Relaxed structures: CaLa2Ni4Ga2

Films of CaLa2Ni4Ga2 were cut with (001) or (110) faces. Each has the bulk's composition, and bare surfaces. Indices refer to the conventional cell of the ordered crystal (C2/m). The in-plane lattice was held at the bulk's, and all atoms relaxed.

The (001) surface of CaLa2Ni4Ga2 (C2/m), 8.0 Å film, relaxed in r2SCAN:
9
Lattice="4.168 0 0 -2.084 5.1459 0 0 0 19.0058" pbc="T T F"
La 2.084 2.136 6.417
Ni 0 0.164 6.956
Ga 0 4.411 7.791
Ni 2.084 3.689 8.802
Ca 0 1.336 9.503
Ni 0 4.128 10.204
Ga 2.084 3.406 11.215
Ni 0 2.507 12.05
La 2.084 0.536 12.589

The (001) surface of CaLa2Ni4Ga2 (C2/m), 8.0 Å film, relaxed in PBEsol:
9
Lattice="4.1325 0 0 -2.0662 5.086 0 0 0 19.0058" pbc="T T F"
La 2.066 2.14 6.449
Ni 0 0.184 6.955
Ga 0 4.362 7.788
Ni 2.066 3.626 8.803
Ca 0 1.32 9.503
Ni 0 4.1 10.203
Ga 2.066 3.364 11.218
Ni 0 2.456 12.051
La 2.066 0.5 12.557

The (110) surface of CaLa2Ni4Ga2 (C2/m), 7.6 Å film, relaxed in r2SCAN:
18
Lattice="8.1936 -0.0114 0 -0.8434 5.4874 0 0 0 19.7253" pbc="T T F"
La 2.907 0.014 6.413
Ga 6.526 0.67 6.776
Ni 0.626 1.361 7.099
Ni 2.219 3.126 7.81
Ca 7.467 3.812 8.004
Ni 4.125 4.871 8.179
Ni 7.15 0.89 8.98
La 4.463 1.989 9.151
Ga 1.313 1.335 9.299
Ga 5.2 4.857 10.427
La 2.05 4.203 10.574
Ni -0.637 5.302 10.745
Ni 2.389 1.321 11.546
Ca 7.24 2.369 11.721
Ni 4.294 3.065 11.915
Ni 5.887 4.831 12.626
Ga 0.83 0.034 12.95
La 4.449 0.69 13.312

The (110) surface of CaLa2Ni4Ga2 (C2/m), 7.6 Å film, relaxed in PBEsol:
18
Lattice="8.1129 0 0 -0.8276 5.4269 0 0 0 19.7253" pbc="T T F"
La 2.882 0.259 6.5
Ga 6.337 0.75 6.786
Ni 0.531 1.374 7.102
Ni 2.237 3.09 7.8
Ca 7.346 3.826 7.953
Ni 4.056 4.815 8.2
Ni 7.065 0.892 8.988
Ga 1.332 1.298 9.265
La 4.457 1.986 9.279
La 2 4.148 10.446
Ga 5.125 4.836 10.46
Ni -0.608 5.242 10.737
Ni 2.402 1.319 11.525
Ca 7.225 2.308 11.772
Ni 4.221 3.043 11.925
Ni 5.927 4.76 12.623
Ga 0.121 5.384 12.94
La 4.403 0.448 13.226
